Relaxed structures: GePbC2

In GePbC2, every Ge atom was replaced by Ti, Sn or Ta. Each began in the structure of GePbC2, and the atoms and the lattice relaxed within its symmetry.

TiPbC2 (P3m1), unstable to distortion according to a learned potential, relaxed in rev-vdW-DF2 (VASP):
{"group": "P3m1", "cell": {"a": 3.564, "c": 24.85}, "sites": [["C", "1b", "1/3", "2/3", 0.2221], ["C", "1b", "1/3", "2/3", 0.6772], ["C", "1b", "1/3", "2/3", 0.9958], ["C", "1c", "2/3", "1/3", 0.1229], ["C", "1c", "2/3", "1/3", 0.3525], ["C", "1c", "2/3", "1/3", 0.7594], ["C", "1c", "2/3", "1/3", 0.911], ["C", "1c", "2/3", "1/3", 0.9677], ["Pb", "1b", "1/3", "2/3", 0.0884], ["Pb", "1b", "1/3", "2/3", 0.3175], ["Pb", "1b", "1/3", "2/3", 0.5759], ["Pb", "1c", "2/3", "1/3", 0.4455], ["Ti", "1b", "1/3", "2/3", 0.7603], ["Ti", "1b", "1/3", "2/3", 0.9205], ["Ti", "1c", "2/3", "1/3", 0.2052], ["Ti", "1c", "2/3", "1/3", 0.6781]]}

SnPbC2 (P3m1), unstable to distortion according to a learned potential, relaxed in r2SCAN+rVV10 (VASP):
{"group": "P3m1", "cell": {"a": 3.501, "c": 26.975}, "sites": [["C", "1b", "1/3", "2/3", 0.0046], ["C", "1b", "1/3", "2/3", 0.2297], ["C", "1b", "1/3", "2/3", 0.6531], ["C", "1c", "2/3", "1/3", 0.1222], ["C", "1c", "2/3", "1/3", 0.3485], ["C", "1c", "2/3", "1/3", 0.7619], ["C", "1c", "2/3", "1/3", 0.9275], ["C", "1c", "2/3", "1/3", 0.9822], ["Pb", "1b", "1/3", "2/3", 0.0882], ["Pb", "1b", "1/3", "2/3", 0.3149], ["Pb", "1b", "1/3", "2/3", 0.5666], ["Pb", "1c", "2/3", "1/3", 0.4337], ["Sn", "1b", "1/3", "2/3", 0.7892], ["Sn", "1b", "1/3", "2/3", 0.8957], ["Sn", "1c", "2/3", "1/3", 0.2023], ["Sn", "1c", "2/3", "1/3", 0.6795]]}

SnPbC2 (P3m1), unstable to distortion according to a learned potential, relaxed in rev-vdW-DF2 (VASP):
{"group": "P3m1", "cell": {"a": 3.518, "c": 27.164}, "sites": [["C", "1b", "1/3", "2/3", 0.0044], ["C", "1b", "1/3", "2/3", 0.2296], ["C", "1b", "1/3", "2/3", 0.6531], ["C", "1c", "2/3", "1/3", 0.1222], ["C", "1c", "2/3", "1/3", 0.3488], ["C", "1c", "2/3", "1/3", 0.7619], ["C", "1c", "2/3", "1/3", 0.9279], ["C", "1c", "2/3", "1/3", 0.9822], ["Pb", "1b", "1/3", "2/3", 0.088], ["Pb", "1b", "1/3", "2/3", 0.3148], ["Pb", "1b", "1/3", "2/3", 0.5665], ["Pb", "1c", "2/3", "1/3", 0.4342], ["Sn", "1b", "1/3", "2/3", 0.7892], ["Sn", "1b", "1/3", "2/3", 0.8955], ["Sn", "1c", "2/3", "1/3", 0.2022], ["Sn", "1c", "2/3", "1/3", 0.6795]]}

TaPbC2 (P3m1), unstable to distortion according to a learned potential, relaxed in rev-vdW-DF2 (VASP):
{"group": "P3m1", "cell": {"a": 3.453, "c": 26.134}, "sites": [["C", "1b", "1/3", "2/3", 0.223], ["C", "1b", "1/3", "2/3", 0.6629], ["C", "1b", "1/3", "2/3", 0.9928], ["C", "1c", "2/3", "1/3", 0.1228], ["C", "1c", "2/3", "1/3", 0.3528], ["C", "1c", "2/3", "1/3", 0.7644], ["C", "1c", "2/3", "1/3", 0.9233], ["C", "1c", "2/3", "1/3", 0.9784], ["Pb", "1b", "1/3", "2/3", 0.0812], ["Pb", "1b", "1/3", "2/3", 0.3177], ["Pb", "1b", "1/3", "2/3", 0.5675], ["Pb", "1c", "2/3", "1/3", 0.4412], ["Ta", "1b", "1/3", "2/3", 0.7905], ["Ta", "1b", "1/3", "2/3", 0.8965], ["Ta", "1c", "2/3", "1/3", 0.1995], ["Ta", "1c", "2/3", "1/3", 0.6854]]}

TiPbC2 (P3m1), held on the lattice of GePbC2, relaxed in r2SCAN+rVV10 (VASP):
{"group": "P3m1", "cell": {"a": 3.287, "c": 26.03}, "sites": [["C", "1b", "1/3", "2/3", 0.2275], ["C", "1b", "1/3", "2/3", 0.6602], ["C", "1b", "1/3", "2/3", 0.9976], ["C", "1c", "2/3", "1/3", 0.1248], ["C", "1c", "2/3", "1/3", 0.3545], ["C", "1c", "2/3", "1/3", 0.7599], ["C", "1c", "2/3", "1/3", 0.9228], ["C", "1c", "2/3", "1/3", 0.9774], ["Pb", "1b", "1/3", "2/3", 0.0844], ["Pb", "1b", "1/3", "2/3", 0.3145], ["Pb", "1b", "1/3", "2/3", 0.5712], ["Pb", "1c", "2/3", "1/3", 0.4416], ["Ti", "1b", "1/3", "2/3", 0.7818], ["Ti", "1b", "1/3", "2/3", 0.8976], ["Ti", "1c", "2/3", "1/3", 0.2022], ["Ti", "1c", "2/3", "1/3", 0.682]]}

TiPbC2 (P3m1), held on the lattice of GePbC2, relaxed in rev-vdW-DF2 (VASP):
{"group": "P3m1", "cell": {"a": 3.302, "c": 26.207}, "sites": [["C", "1b", "1/3", "2/3", 0.2265], ["C", "1b", "1/3", "2/3", 0.6625], ["C", "1b", "1/3", "2/3", 0.9962], ["C", "1c", "2/3", "1/3", 0.1246], ["C", "1c", "2/3", "1/3", 0.355], ["C", "1c", "2/3", "1/3", 0.7607], ["C", "1c", "2/3", "1/3", 0.922], ["C", "1c", "2/3", "1/3", 0.9765], ["Pb", "1b", "1/3", "2/3", 0.0834], ["Pb", "1b", "1/3", "2/3", 0.314], ["Pb", "1b", "1/3", "2/3", 0.5731], ["Pb", "1c", "2/3", "1/3", 0.4424], ["Ti", "1b", "1/3", "2/3", 0.7816], ["Ti", "1b", "1/3", "2/3", 0.8965], ["Ti", "1c", "2/3", "1/3", 0.2017], ["Ti", "1c", "2/3", "1/3", 0.6832]]}
